Relaxed structures: TaNbAu8Ag2

In TaNbAu8Ag2, every Ta atom was replaced by Ti or V. Each began in the structure of TaNbAu8Ag2, and the atoms and the lattice relaxed within its symmetry.

TaNbAu8Ag2 (P4/mmm), relaxed in PBEsol (VASP):
{"group": "P4/mmm", "cell": {"a": 2.891, "c": 24.272}, "sites": [["Ag", "2h", 0.5, 0.5, 0.2499], ["Au", "2g", 0, 0, 0.1673], ["Au", "2g", 0, 0, 0.3325], ["Au", "2h", 0.5, 0.5, 0.0811], ["Au", "2h", 0.5, 0.5, 0.4184], ["Nb", "1b", 0, 0, 0.5], ["Ta", "1a", 0, 0, 0]]}
